Relaxed structures: BaPbTi2O6

One point defect at a time was put into BaPbTi2O6: O vacancy (site 1 of 4); O vacancy (site 2 of 4). The perfect cell has 30 atoms. Its lattice was held, and the atoms relaxed.

BaPbTi2O6 (Amm2), relaxed in r2SCAN (VASP):
{"group": "Amm2", "cell": {"a": 3.934, "b": 7.89, "c": 8.322}, "sites": [["Ba", "2a", 0, 0, 0.4759], ["O", "2b", 0.5, 0, 0.2454], ["O", "2b", 0.5, 0, 0.7426], ["O", "4d", 0, 0.2426, 0.7438], ["O", "4e", 0.5, 0.2487, 0.9971], ["Pb", "2a", 0, 0, 0.9375], ["Ti", "4e", 0.5, 0.2427, 0.2132]]}

A neutral O vacancy (site 2 of 4) in BaPbTi2O6 (Amm2), 30-atom cell, relaxed in r2SCAN (VASP):
{"group": "C2", "cell": {"a": 11.142, "b": 8.322, "c": 8.816, "beta": 108.58}, "sites": [["Ba", "2b", 0, 0.1884, 0.5], ["Ba", "4c", 0.1676, 0.6933, 0.1682], ["O", "2a", 0, 0.9265, 0], ["O", "4c", 0.0794, 0.6701, 0.84], ["O", "4c", 0.0796, 0.9206, 0.3403], ["O", "4c", 0.0836, 0.4255, 0.3224], ["O", "4c", 0.0855, 0.1662, 0.8286], ["O", "4c", 0.1666, 0.4199, 0.66], ["O", "4c", 0.1668, 0.9209, 0.6673], ["O", "4c", 0.2438, 0.4245, 0.0035], ["O", "4c", 0.2493, 0.1673, 0.5026], ["Pb", "2b", 0, 0.7277, 0.5], ["Pb", "4c", 0.1462, 0.2348, 0.1479], ["Ti", "4c", 0.0823, 0.9493, 0.8367], ["Ti", "4c", 0.092, 0.457, 0.8176], ["Ti", "4c", 0.2499, 0.4522, 0.4986]]}

A neutral O vacancy (site 2 of 4) in BaPbTi2O6 (Amm2), 30-atom cell, relaxed in PBEsol (Quantum ESPRESSO):
{"group": "C2", "cell": {"a": 11.095, "b": 8.245, "c": 8.778, "beta": 108.57}, "sites": [["Ba", "2b", 0, 0.1877, 0.5], ["Ba", "4c", 0.1673, 0.6925, 0.1681], ["O", "2a", 0, 0.9268, 0], ["O", "4c", 0.0795, 0.9211, 0.3401], ["O", "4c", 0.0795, 0.6708, 0.8399], ["O", "4c", 0.0836, 0.4254, 0.3225], ["O", "4c", 0.0855, 0.1683, 0.8292], ["O", "4c", 0.1666, 0.42, 0.6601], ["O", "4c", 0.1669, 0.9212, 0.6677], ["O", "4c", 0.2439, 0.4246, 0.0038], ["O", "4c", 0.2496, 0.1685, 0.5021], ["Pb", "2b", 0, 0.7262, 0.5], ["Pb", "4c", 0.147, 0.2328, 0.1486], ["Ti", "4c", 0.0823, 0.9495, 0.8368], ["Ti", "4c", 0.0921, 0.4562, 0.8176], ["Ti", "4c", 0.25, 0.4515, 0.4982]]}
